Relaxed structures: Mg2SSe

Films of Mg2SSe with (010) faces were cut to different thicknesses. Each has the bulk's composition, and bare surfaces. The in-plane lattice was held at the bulk's, and all atoms relaxed.

Mg2SSe (Pmmn), relaxed in PBEsol (GPAW):
{"group": "Pmmn", "origin": 2, "cell": {"a": 3.752, "b": 5.323, "c": 7.523}, "sites": [["Mg", "2a", 0.25, 0.25, 0.1156], ["Mg", "2a", 0.25, 0.25, 0.637], ["S", "2b", 0.25, 0.75, 0.1213], ["Se", "2b", 0.25, 0.75, 0.6268]]}

The (010) surface of Mg2SSe (Pmmn), 5.3 Å film, relaxed in PBEsol (GPAW):
8
Lattice="7.5235 0 0 0 3.752 0 0 0 15.6611" pbc="T T F"
Se 4.702 0 6.279
S 0.939 0 6.452
Mg 2.761 1.876 6.744
Mg 6.644 1.876 6.7
Mg 4.762 0 8.917
Mg 0.879 0 8.961
S 6.584 1.876 9.209
Se 2.821 1.876 9.382

The (010) surface of Mg2SSe (Pmmn), 10.6 Å film, relaxed in PBEsol (GPAW):
16
Lattice="7.5235 0 0 0 3.752 0 0 0 20.9832" pbc="T T F"
Se 4.711 0 6.326
S 0.926 0 6.483
Mg 2.744 1.876 6.637
Mg 6.654 1.876 6.671
Mg 4.767 0 9.032
Mg 0.882 0 9.095
Se 2.812 1.876 9.229
S 6.6 1.876 9.192
S 0.924 0 11.791
Se 4.711 0 11.754
Mg 6.641 1.876 11.888
Mg 2.756 1.876 11.951
Mg 0.87 0 14.313
Mg 4.779 0 14.346
S 6.597 1.876 14.501
Se 2.812 1.876 14.657

The (010) surface of Mg2SSe (Pmmn), 16.0 Å film, relaxed in PBEsol (GPAW):
24
Lattice="7.5235 0 0 0 3.752 0 0 0 26.3054" pbc="T T F"
Se 4.712 0 6.331
S 0.927 0 6.486
Mg 2.744 1.876 6.618
Mg 6.654 1.876 6.663
Mg 0.879 0 9.114
Mg 4.774 0 9.052
Se 2.816 1.876 9.206
S 6.599 1.876 9.182
S 0.912 0 11.808
Se 4.72 0 11.789
Mg 2.739 1.876 11.866
Mg 6.649 1.876 11.851
Mg 4.785 0 14.44
Mg 0.874 0 14.455
Se 2.804 1.876 14.516
S 6.612 1.876 14.497
S 0.925 0 17.123
Se 4.708 0 17.099
Mg 6.645 1.876 17.192
Mg 2.75 1.876 17.253
Mg 0.87 0 19.642
Mg 4.779 0 19.688
S 6.597 1.876 19.82
Se 2.812 1.876 19.974

The (010) surface of Mg2SSe (Pmmn), 21.3 Å film, relaxed in PBEsol (GPAW):
32
Lattice="7.5235 0 0 0 3.752 0 0 0 31.6276" pbc="T T F"
Se 4.712 0 6.331
S 0.926 0 6.485
Mg 2.744 1.876 6.613
Mg 6.653 1.876 6.661
Mg 0.878 0 9.115
Mg 4.774 0 9.056
Se 2.816 1.876 9.2
S 6.599 1.876 9.181
S 0.912 0 11.81
Se 4.719 0 11.795
Mg 6.649 1.876 11.844
Mg 2.738 1.876 11.85
Mg 0.87 0 14.475
Mg 4.791 0 14.46
Se 2.807 1.876 14.496
S 6.611 1.876 14.486
S 0.912 0 17.141
Se 4.717 0 17.131
Mg 2.732 1.876 17.168
Mg 6.653 1.876 17.153
Mg 0.875 0 19.783
Mg 4.786 0 19.777
Se 2.805 1.876 19.833
S 6.611 1.876 19.818
S 0.925 0 22.447
Se 4.707 0 22.428
Mg 6.645 1.876 22.512
Mg 2.749 1.876 22.572
Mg 0.87 0 24.967
Mg 4.78 0 25.015
S 6.597 1.876 25.143
Se 2.812 1.876 25.297
